Relaxed structures: CdHg2ZnTe4

In CdHg2ZnTe4, a fraction x of the Te atoms was replaced by S. Every composition used one cell of 8 atoms with 4 of these sites, and the atoms and the lattice relaxed.

CdHg2ZnTe4 (Amm2), relaxed in PBEsol (our DFT code):
{"group": "Amm2", "cell": {"a": 4.515, "b": 9.06, "c": 12.783}, "sites": [["Cd", "2a", 0, 0, 0.7483], ["Hg", "4e", 0.5, 0.2467, 0.4998], ["Te", "2b", 0.5, 0, 0.3649], ["Te", "2b", 0.5, 0, 0.8747], ["Te", "4d", 0, 0.2396, 0.131], ["Zn", "2a", 0, 0, 0.2505]]}

CdHg2ZnTe4 (Amm2), relaxed in HISS (our DFT code):
{"group": "Amm2", "cell": {"a": 4.535, "b": 9.088, "c": 12.827}, "sites": [["Cd", "2a", 0, 0, 0.7487], ["Hg", "4e", 0.5, 0.2473, 0.5], ["Te", "2b", 0.5, 0, 0.366], ["Te", "2b", 0.5, 0, 0.8751], ["Te", "4d", 0, 0.2403, 0.1299], ["Zn", "2a", 0, 0, 0.2503]]}

CdHg2ZnTe4 (Amm2), relaxed in HSE06 (VASP):
{"group": "Amm2", "cell": {"a": 4.564, "b": 9.146, "c": 12.912}, "sites": [["Cd", "2a", 0, 0, 0.7487], ["Hg", "4e", 0.5, 0.2473, 0.5], ["Te", "2b", 0.5, 0, 0.3658], ["Te", "2b", 0.5, 0, 0.8749], ["Te", "4d", 0, 0.2403, 0.1302], ["Zn", "2a", 0, 0, 0.2503]]}

CdHg2ZnTe4 (Amm2), relaxed in LDA (CP2K):
{"group": "Amm2", "cell": {"a": 4.49, "b": 9.003, "c": 12.701}, "sites": [["Cd", "2a", 0, 0, 0.748], ["Hg", "4e", 0.5, 0.2467, 0.4999], ["Te", "2b", 0.5, 0, 0.3646], ["Te", "2b", 0.5, 0, 0.8746], ["Te", "4d", 0, 0.239, 0.1311], ["Zn", "2a", 0, 0, 0.251]]}

CdHg2ZnTe3S (Pm), relaxed in PBEsol (our DFT code):
{"group": "Pm", "cell": {"a": 7.578, "b": 4.417, "c": 7.648, "beta": 109.04}, "sites": [["Cd", "1a", 0.7646, 0, 0.2835], ["Hg", "1b", 0.2605, 0.5, 0.2496], ["Hg", "1b", 0.7566, 0.5, 0.741], ["S", "1a", 0.8889, 0, 0.6344], ["Te", "1a", 0.377, 0, 0.0995], ["Te", "1b", 0.3597, 0.5, 0.632], ["Te", "1b", 0.8748, 0.5, 0.1271], ["Zn", "1a", 0.218, 0, 0.7331]]}

CdHg2ZnTe3S (Pm), relaxed in HSE06 (VASP):
{"group": "Pm", "cell": {"a": 7.644, "b": 4.476, "c": 7.714, "beta": 108.92}, "sites": [["Cd", "1a", 0.7644, 0, 0.2824], ["Hg", "1b", 0.259, 0.5, 0.2461], ["Hg", "1b", 0.7537, 0.5, 0.7443], ["S", "1a", 0.8898, 0, 0.6343], ["Te", "1a", 0.377, 0, 0.1017], ["Te", "1b", 0.3608, 0.5, 0.6291], ["Te", "1b", 0.875, 0.5, 0.1273], ["Zn", "1a", 0.2202, 0, 0.7348]]}

CdHg2ZnTe2S2 (Amm2), relaxed in PBEsol (our DFT code):
{"group": "Amm2", "cell": {"a": 4.265, "b": 8.655, "c": 12.09}, "sites": [["Cd", "2a", 0, 0, 0.7661], ["Hg", "4e", 0.5, 0.2431, 0.4847], ["S", "2b", 0.5, 0, 0.3608], ["S", "2b", 0.5, 0, 0.8771], ["Te", "4d", 0, 0.2418, 0.1321], ["Zn", "2a", 0, 0, 0.2623]]}

CdHg2ZnTe2S2 (Amm2), relaxed in HISS (our DFT code):
{"group": "Amm2", "cell": {"a": 4.294, "b": 8.668, "c": 12.121}, "sites": [["Cd", "2a", 0, 0, 0.7664], ["Hg", "4e", 0.5, 0.2438, 0.4859], ["S", "2b", 0.5, 0, 0.3617], ["S", "2b", 0.5, 0, 0.8768], ["Te", "4d", 0, 0.2424, 0.1307], ["Zn", "2a", 0, 0, 0.2618]]}

CdHg2ZnTe2S2 (Amm2), relaxed in HSE06 (VASP):
{"group": "Amm2", "cell": {"a": 4.321, "b": 8.729, "c": 12.217}, "sites": [["Cd", "2a", 0, 0, 0.7658], ["Hg", "4e", 0.5, 0.2441, 0.4862], ["S", "2b", 0.5, 0, 0.3616], ["S", "2b", 0.5, 0, 0.8764], ["Te", "4d", 0, 0.2421, 0.1309], ["Zn", "2a", 0, 0, 0.2619]]}

CdHg2ZnTe2S2 (Amm2), relaxed in LDA (CP2K):
{"group": "Amm2", "cell": {"a": 4.234, "b": 8.598, "c": 12.006}, "sites": [["Cd", "2a", 0, 0, 0.7652], ["Hg", "4e", 0.5, 0.243, 0.4841], ["S", "2b", 0.5, 0, 0.3608], ["S", "2b", 0.5, 0, 0.8777], ["Te", "4d", 0, 0.2408, 0.1324], ["Zn", "2a", 0, 0, 0.2632]]}

CdHg2ZnTeS3 (Amm2), relaxed in PBEsol (our DFT code):
{"group": "Amm2", "cell": {"a": 4.189, "b": 8.298, "c": 11.826}, "sites": [["Cd", "2a", 0, 0, 0.7522], ["Hg", "4e", 0.5, 0.2395, 0.0077], ["S", "2b", 0.5, 0, 0.872], ["S", "4d", 0, 0.24, 0.1322], ["Te", "2b", 0.5, 0, 0.3631], ["Zn", "2a", 0, 0, 0.2328]]}

CdHg2ZnTeS3 (Amm2), relaxed in HSE06 (VASP):
{"group": "Amm2", "cell": {"a": 4.235, "b": 8.394, "c": 11.94}, "sites": [["Cd", "2a", 0, 0, 0.7525], ["Hg", "4e", 0.5, 0.2403, 0.0071], ["S", "2b", 0.5, 0, 0.8728], ["S", "4d", 0, 0.2401, 0.1317], ["Te", "2b", 0.5, 0, 0.3639], ["Zn", "2a", 0, 0, 0.2331]]}

CdHg2ZnS4 (Amm2), relaxed in r2SCAN (our DFT code):
{"group": "Amm2", "cell": {"a": 4.07, "b": 8.183, "c": 11.584}, "sites": [["Cd", "2a", 0, 0, 0.7488], ["Hg", "4e", 0.5, 0.2449, 0.4996], ["S", "2b", 0.5, 0, 0.3603], ["S", "2b", 0.5, 0, 0.8746], ["S", "4d", 0, 0.2369, 0.134], ["Zn", "2a", 0, 0, 0.2491]]}

CdHg2ZnS4 (Amm2), relaxed in HISS (our DFT code):
{"group": "Amm2", "cell": {"a": 4.057, "b": 8.143, "c": 11.508}, "sites": [["Cd", "2a", 0, 0, 0.7488], ["Hg", "4e", 0.5, 0.2462, 0.4998], ["S", "2b", 0.5, 0, 0.3624], ["S", "2b", 0.5, 0, 0.8746], ["S", "4d", 0, 0.2378, 0.1325], ["Zn", "2a", 0, 0, 0.2495]]}

CdHg2ZnS4 (Amm2), relaxed in HSE06 (VASP):
{"group": "Amm2", "cell": {"a": 4.089, "b": 8.203, "c": 11.595}, "sites": [["Cd", "2a", 0, 0, 0.7488], ["Hg", "4e", 0.5, 0.2463, 0.4998], ["S", "2b", 0.5, 0, 0.3621], ["S", "2b", 0.5, 0, 0.8744], ["S", "4d", 0, 0.2378, 0.1327], ["Zn", "2a", 0, 0, 0.2495]]}
